Relaxed structures from a DFT study of P on Sb's site in Sb2Te3 (R-3m)

They can include metastable forms and reference structures, such as a clean host or a free molecule. Learned potentials proposed many of the starting structures, and made any amorphous part.

A periodic cell (PSb19Te30), relaxed in r2SCAN+rVV10 with forces of up to 0.24 eV/Å left:
50
Lattice="10.7161 -3.7122 0 -4.2864 2.4748 -10.3073 0 14.8487 0" pbc="T T T"
Te 0.04 2.443 -10.296
Te 4.217 2.438 -10.287
Te -2.145 6.2 -10.265
Te 2.151 6.175 -10.299
Te 6.436 6.202 -10.263
Te 0.006 9.903 -10.297
Sb 6.386 1.276 -8.388
Sb -0.013 4.879 -8.386
Sb 4.298 4.902 -8.383
Sb 0.066 12.385 -8.413
Sb 4.248 12.362 -8.399
Sb -2.129 16.124 -8.39
Sb 2.164 8.627 -8.285
Sb -2.115 8.687 -8.264
Sb 6.448 8.691 -8.272
P 2.135 1.192 -8.208
Te 4.047 0.108 -6.766
Te 2.12 3.452 -6.783
Te 0.174 14.972 -6.766
Te -2.183 3.73 -6.663
Te 6.42 3.718 -6.631
Te 0.012 7.397 -6.614
Te 4.268 7.412 -6.609
Te -2.121 11.221 -6.599
Te 2.124 11.164 -6.641
Te 6.405 11.215 -6.628
Te 6.405 -1.226 -3.728
Te 4.291 2.49 -3.653
Te 8.593 2.461 -3.66
Te 6.453 6.176 -3.669
Te 0.02 9.866 -3.684
Te 4.305 9.87 -3.694
Te 8.616 9.892 -3.727
Te 2.155 13.612 -3.682
Te 0.038 2.508 -3.64
Te 2.142 6.156 -3.634
Sb 8.587 -2.466 -2.042
Sb 6.418 1.254 -1.983
Sb 4.285 4.977 -1.972
Sb 8.565 4.954 -1.963
Sb 2.145 8.669 -1.962
Sb 0.004 12.366 -1.997
Sb 4.276 12.369 -2.021
Sb 2.169 1.225 -1.906
Sb -0.056 4.941 -1.877
Sb 6.441 8.7 -1.946
Te 10.696 -3.702 -0.02
Te 8.576 7.423 -0.001
Te 2.132 11.144 -0.001
Te 6.437 11.201 0

A periodic cell (PSb37Te57), relaxed in r2SCAN+rVV10 with forces of up to 0.12 eV/Å left:
95
Lattice="-4.2864 9.8991 -10.3073 -15.0026 3.7122 0 -4.2864 12.3739 10.3073" pbc="T T T"
Sb -8.588 12.343 -8.364
Sb -17.171 12.368 -8.352
Sb -12.897 12.366 -8.332
Te -4.296 7.423 -6.675
Te -15.009 11.126 -6.657
Te -10.72 11.132 -6.668
Te -6.437 11.134 -6.68
Te -17.141 14.856 -6.666
Te -12.842 14.878 -6.694
Te -8.586 14.852 -6.715
Te -10.718 6.176 -3.666
Te -6.418 6.18 -3.662
Te -17.146 9.877 -3.664
Te -12.847 9.891 -3.684
Te -8.574 9.916 -3.665
Te -4.28 9.9 -3.695
Te -15 13.627 -3.678
Te -10.694 13.622 -3.669
Te -6.445 13.625 -3.658
Te -17.136 17.337 -3.669
Te -8.541 17.334 -3.653
Te -12.828 17.352 -3.708
Sb -10.708 16.117 -2.065
Sb -12.844 4.965 -1.96
Sb -8.553 4.965 -1.984
Sb -14.96 8.665 -1.985
Sb -10.692 8.663 -1.995
Sb -6.42 8.668 -2.019
Sb -17.109 12.349 -2.035
Sb -12.83 12.403 -2.034
Sb -19.284 16.123 -2.043
Sb -6.403 16.108 -1.968
Sb -17.135 19.828 -1.987
Sb -12.806 19.784 -2.018
Sb -4.269 5.025 -1.89
Sb -8.503 12.349 -1.882
Sb -15.069 16.057 -1.89
Sb -8.53 19.818 -1.929
Te -17.169 14.832 -0.067
Te -15.003 3.722 0.011
Te -10.715 3.718 -0.004
Te -6.439 3.718 -0.005
Te -2.139 3.721 -0.005
Te -12.859 7.428 -0.017
Te -8.571 7.431 -0.038
Te -4.296 7.473 -0.031
Te -15.001 11.116 -0.049
Te -10.719 11.131 -0.017
Te -6.386 11.108 -0.031
Te -12.862 14.838 -0.025
Te -8.576 14.847 0.002
Te -19.288 18.556 -0.032
Te -15.016 18.568 -0.012
Te -10.715 18.552 -0.007
Te -21.436 22.273 0.001
Te -17.15 22.278 0.003
Te -12.875 22.263 -0.002
Sb -15.042 13.64 1.834
Sb -17.133 17.266 1.843
Sb -6.405 6.163 1.863
Sb -17.228 9.909 1.856
Sb -8.58 9.932 1.855
Sb -6.479 13.558 1.853
Sb -10.738 21.014 1.931
Sb -15.018 6.196 1.967
Sb -10.722 6.193 1.969
Sb -12.902 9.884 1.988
Sb -10.757 13.584 1.964
Sb -12.869 17.319 1.952
Sb -8.571 17.302 1.965
Sb -19.305 20.999 1.974
Sb -15.044 21.022 1.968
P -4.366 9.867 2.294
Te -17.343 12.487 3.518
Te -19.292 15.85 3.517
Te -15.044 8.701 3.629
Te -10.688 8.675 3.616
Te -6.277 8.763 3.595
Te -12.914 12.375 3.621
Te -8.579 12.366 3.596
Te -6.426 16.033 3.627
Te -15.021 16.06 3.584
Te -10.727 16.076 3.635
Te -17.172 19.742 3.621
Te -12.868 19.789 3.634
Te -10.711 11.135 6.635
Te -15.018 11.17 6.645
Te -19.293 18.526 6.639
Te -6.411 11.155 6.666
Te -17.139 14.857 6.677
Te -12.861 14.852 6.661
Te -8.572 14.856 6.662
Sb -10.676 13.607 8.315
Sb -6.437 13.623 8.321
Sb -14.981 13.645 8.36

A periodic cell (PSb37Te57), relaxed in r2SCAN+rVV10:
95
Lattice="-4.2864 9.8991 -10.3073 -15.0026 3.7122 0 -4.2864 12.3739 10.3073" pbc="T T T"
Sb -17.155 12.378 -8.338
Sb -12.879 12.373 -8.318
Sb -8.574 12.352 -8.345
Te -12.842 14.884 -6.653
Te -8.583 14.854 -6.676
Te -4.292 7.423 -6.637
Te -15.009 11.125 -6.629
Te -10.722 11.132 -6.633
Te -6.435 11.139 -6.638
Te -17.142 14.861 -6.633
Te -10.723 6.175 -3.702
Te -6.422 6.178 -3.698
Te -17.149 9.881 -3.706
Te -12.848 9.892 -3.72
Te -8.572 9.908 -3.7
Te -4.285 9.899 -3.744
Te -14.999 13.618 -3.717
Te -10.698 13.613 -3.709
Te -6.442 13.623 -3.699
Te -17.139 17.334 -3.71
Te -12.828 17.347 -3.728
Te -8.557 17.331 -3.686
Sb -17.133 12.35 -2.053
Sb -19.296 16.107 -2.06
Sb -10.723 16.097 -2.077
Sb -12.858 4.956 -1.977
Sb -8.569 4.952 -2.003
Sb -14.98 8.661 -2.007
Sb -10.709 8.656 -2.008
Sb -6.433 8.663 -2.04
Sb -12.846 12.394 -2.048
Sb -6.422 16.097 -1.988
Sb -17.148 19.814 -2.007
Sb -12.829 19.781 -2.025
Sb -4.284 5.018 -1.915
Sb -8.513 12.341 -1.906
Sb -15.077 16.05 -1.922
Sb -8.547 19.807 -1.949
Te -17.176 14.828 -0.059
Te -0.002 0.008 0.007
Te -10.713 3.718 -0.005
Te -6.435 3.722 -0.002
Te -2.14 3.721 -0.006
Te -12.863 7.431 -0.021
Te -8.568 7.431 -0.041
Te -4.287 7.475 -0.032
Te -15.002 11.128 -0.049
Te -10.714 11.13 -0.012
Te -6.387 11.113 -0.033
Te -12.87 14.84 -0.021
Te -8.576 14.841 0.006
Te -19.288 18.555 -0.035
Te -15.018 18.555 -0.01
Te -10.716 18.554 -0.006
Te -21.434 22.272 0
Te -17.146 22.272 0.003
Te -12.874 22.265 -0.002
Sb -6.39 6.181 1.889
Sb -17.208 9.917 1.88
Sb -8.559 9.94 1.881
Sb -15.034 13.647 1.863
Sb -6.467 13.567 1.875
Sb -17.133 17.266 1.876
Sb -15.006 6.204 1.986
Sb -10.705 6.205 1.98
Sb -12.885 9.899 1.994
Sb -10.743 13.6 1.98
Sb -12.854 17.324 1.97
Sb -8.564 17.31 1.986
Sb -19.286 21.003 1.986
Sb -15.026 21.027 1.983
Sb -10.725 21.022 1.953
P -4.32 9.89 2.309
Te -6.257 8.769 3.597
Te -8.582 12.372 3.631
Te -17.337 12.481 3.574
Te -19.297 15.867 3.581
Te -15.015 16.073 3.624
Te -15.038 8.702 3.66
Te -10.689 8.682 3.656
Te -12.914 12.38 3.653
Te -6.429 16.037 3.659
Te -10.726 16.075 3.677
Te -17.169 19.741 3.658
Te -12.867 19.79 3.672
Te -10.711 11.138 6.602
Te -6.42 11.14 6.63
Te -15.023 11.163 6.608
Te -17.137 14.85 6.64
Te -12.858 14.846 6.612
Te -8.575 14.848 6.625
Te -19.292 18.525 6.601
Sb -14.991 13.632 8.339
Sb -10.695 13.603 8.296
Sb -6.451 13.613 8.297

A periodic cell (PSb19Te30), relaxed in DD-RSH-CAM:
50
Lattice="10.7161 -3.7122 0 -4.2864 2.4748 -10.3073 0 14.8487 0" pbc="T T T"
Te 0.036 2.449 -10.296
Te 4.219 2.442 -10.283
Te -2.141 6.198 -10.268
Te 2.149 6.173 -10.3
Te 6.437 6.199 -10.267
Te 0.007 9.907 -10.302
Te 4.288 9.904 -10.306
Te 2.156 13.673 -10.301
Sb 6.393 1.277 -8.391
Sb -0.019 4.876 -8.386
Sb 4.303 4.908 -8.389
Sb 0.073 12.385 -8.422
Sb 4.24 12.364 -8.4
Sb -2.127 16.123 -8.394
Sb 2.166 8.625 -8.287
Sb -2.119 8.684 -8.27
Sb 6.449 8.684 -8.279
P 2.13 1.187 -8.189
Te 4.039 0.124 -6.776
Te 2.125 3.442 -6.812
Te 0.18 14.97 -6.778
Te -2.191 3.722 -6.674
Te 6.414 3.716 -6.638
Te 0.007 7.402 -6.622
Te 4.271 7.416 -6.615
Te -2.117 11.218 -6.609
Te 2.124 11.159 -6.649
Te 6.402 11.209 -6.643
Te 6.419 -1.233 -3.716
Te 8.593 2.457 -3.654
Te 6.456 6.194 -3.651
Te 0.023 9.872 -3.682
Te 4.302 9.876 -3.688
Te 8.609 9.888 -3.715
Te 2.156 13.603 -3.668
Te 0.032 2.5 -3.616
Te 4.296 2.491 -3.641
Te 2.14 6.164 -3.617
Sb 8.584 -2.473 -2.039
Sb 6.415 1.251 -1.982
Sb 4.288 4.98 -1.983
Sb 8.567 4.953 -1.967
Sb 2.145 8.673 -1.963
Sb 0 12.366 -1.995
Sb 4.282 12.369 -2.017
Sb 2.179 1.22 -1.899
Sb -0.063 4.939 -1.874
Sb 6.439 8.72 -1.931
Te 10.698 -3.705 -0.018
Te 2.131 11.141 -0.003

A periodic cell (PSb19Te30), relaxed in HSE06:
50
Lattice="10.7161 -3.7122 0 -4.2864 2.4748 -10.3073 0 14.8487 0" pbc="T T T"
Te -2.146 6.192 -10.258
Te 2.149 6.166 -10.306
Te 6.439 6.196 -10.266
Te 4.288 9.915 -10.3
Sb 4.322 4.916 -8.468
Sb 0.082 12.373 -8.467
Sb 6.408 1.299 -8.411
Sb -0.043 4.87 -8.415
Sb 4.231 12.339 -8.415
Sb -2.156 16.128 -8.409
Sb 2.164 8.61 -8.278
Sb -2.125 8.689 -8.26
Sb 6.455 8.674 -8.274
P 2.121 1.206 -7.965
Te 2.119 3.483 -6.774
Te 4.064 0.117 -6.724
Te -2.198 3.722 -6.706
Te 6.419 3.719 -6.681
Te 4.274 7.414 -6.659
Te 2.121 11.146 -6.689
Te 6.418 11.192 -6.674
Te 0.159 14.957 -6.734
Te 0.009 7.407 -6.645
Te -2.127 11.205 -6.64
Te 6.418 -1.232 -3.706
Te 0.01 9.88 -3.662
Te 8.612 9.889 -3.679
Te 0.009 2.512 -3.62
Te 4.29 2.478 -3.629
Te 8.583 2.459 -3.634
Te 2.168 6.181 -3.629
Te 6.459 6.174 -3.65
Te 4.312 9.891 -3.648
Te 2.161 13.601 -3.634
Sb 8.601 -2.457 -2.101
Sb 4.303 4.994 -2.055
Sb 6.407 1.266 -1.978
Sb 8.547 4.951 -1.994
Sb 2.158 8.664 -1.978
Sb 0.007 12.357 -1.981
Sb 4.269 12.358 -2.04
Sb -0.093 4.916 -1.865
Sb 2.201 1.204 -1.839
Sb 6.453 8.752 -1.849
Te 4.296 0.001 -0.012
Te 8.533 -0.012 -0.017
Te 4.284 7.441 0
Te 2.136 11.135 -0.01
Te 10.704 11.137 -0.008
Te 6.451 11.158 -0.005

A periodic cell (PSb19Te30), relaxed in DD-RSH-CAM:
50
Lattice="10.7161 -3.7122 0 -4.2864 2.4748 -10.3073 0 14.8487 0" pbc="T T T"
Te -2.143 6.197 -10.26
Te 6.439 6.198 -10.267
Te 4.289 9.913 -10.3
Sb 4.319 4.918 -8.462
Sb 0.08 12.375 -8.457
Sb 6.411 1.297 -8.402
Sb -0.044 4.874 -8.405
Sb 4.232 12.343 -8.404
Sb -2.157 16.126 -8.4
Sb 2.164 8.617 -8.273
Sb -2.128 8.687 -8.253
Sb 6.452 8.674 -8.268
P 2.121 1.205 -7.939
Te 2.117 3.497 -6.753
Te 4.076 0.114 -6.697
Te -2.202 3.722 -6.672
Te 2.118 11.149 -6.654
Te 0.147 14.952 -6.705
Te 6.411 3.719 -6.647
Te 0.008 7.403 -6.612
Te 4.272 7.407 -6.627
Te -2.123 11.211 -6.611
Te 6.416 11.197 -6.639
Te 6.419 -1.231 -3.747
Te 4.288 2.474 -3.665
Te 8.587 2.455 -3.665
Te 2.164 6.177 -3.663
Te 6.46 6.185 -3.679
Te 0.015 9.879 -3.697
Te 4.32 9.885 -3.68
Te 8.613 9.884 -3.717
Te 2.16 13.604 -3.663
Te 0.018 2.509 -3.649
Sb 8.598 -2.458 -2.112
Sb 4.302 4.992 -2.066
Sb 6.407 1.264 -1.986
Sb 8.549 4.952 -2.005
Sb 2.159 8.661 -1.987
Sb 0.006 12.356 -1.988
Sb 4.271 12.358 -2.05
Sb -0.091 4.915 -1.87
Sb 6.457 8.754 -1.852
Sb 2.202 1.204 -1.84
Te 4.307 -0.007 -0.007
Te 8.523 -0.02 -0.016
Te 6.432 3.694 -0.002
Te 4.283 7.437 -0.001
Te 2.136 11.134 -0.011
Te 10.703 11.135 -0.009
Te 6.452 11.172 -0.001
